Computed properties of NbCr2C2 (R-3m)

NbCr2C2 was derived from NbV2C2 (R-3m) by replacing V by Cr.

r2SCAN: meta-GGA DFT (our DFT code), gave the structure
HSE06: hybrid DFT (our DFT code), relaxed for itself
PBEsol: plane-wave DFT (our DFT code), relaxed for itself
RPA@r2SCAN: random-phase approximation (VASP), at the r2SCAN geometry

Computing times, on virtual CPUs of a shared AMD EPYC server
Method | k-points | One run
r2SCAN (our DFT code) | 15×15×15 | 85 s on 1 CPU
PBEsol (our DFT code) | 15×15×15 | 44 s on 1 CPU
r2SCAN (our DFT code, second run) | 15×15×15 | 1.7 min on 1 CPU
HSE06 (our DFT code) | 12×12×12 | 66 s on 8 CPUs
RPA@r2SCAN (VASP) | n/a | not given
One run is the wall time to compute the 5-atom cell from scratch, at fixed geometry with those k-points, plus any analysis of its bands, orbitals and charges, which differs between methods. The RPA's time for a cell covers about twenty starts of its program, on the primitive cell and several k-meshes, which count as one run.

The properties listed below are for a state with no moment on Cr. The formation energy's elemental references include diamond-cubic C. The RPA's numerical error is about 5 meV per atom in a crystal with a clear gap and 15 in one without, or at times three times that, so it doesn't resolve smaller differences. Its formation energies count from magnetic elements whose own energies can be 0.1 to 0.2 eV per atom off. HSE06 tends to make a metal's bands too wide and its moments too large, so a GGA is often nearer to measurement. The density of states is a broadened average over interpolated bands, and can be 20% or more from the value at the Fermi level itself.

The crystal is trigonal, R-3m (No. 166, hexagonal axes), with a = 2.971 Å, c = 20.582 Å. Its sites are C 6c (0, 0, 0.4027); Cr 6c (0, 0, 0.2188); Nb 3a (0, 0, 0).

Property | Method and value
Formation energy (eV/atom) | r2SCAN gives −0.113, HSE06 gives 0.271, PBEsol gives −0.221, RPA@r2SCAN gives −0.225
Volume per atom (Å³) | r2SCAN gives 10.49, HSE06 gives 10.22, PBEsol gives 10.30
Bulk modulus (GPa) | PBEsol gives 263
Density of states at E_F (states/eV per atom) | r2SCAN gives 0.90, HSE06 gives 0.68, PBEsol gives 0.91
Shear modulus (GPa) | PBEsol gives 104
Debye temperature from elasticity (K) | PBEsol gives 586
Highest phonon at Γ (cm⁻¹) | r2SCAN gives 607, HSE06 gives 624, PBEsol gives 628

It has no band gap in r2SCAN, and the states at the Fermi level are mainly Cr d. It has none in HSE06 either.

At 0 K, r2SCAN finds no imaginary vibration at the zone centre.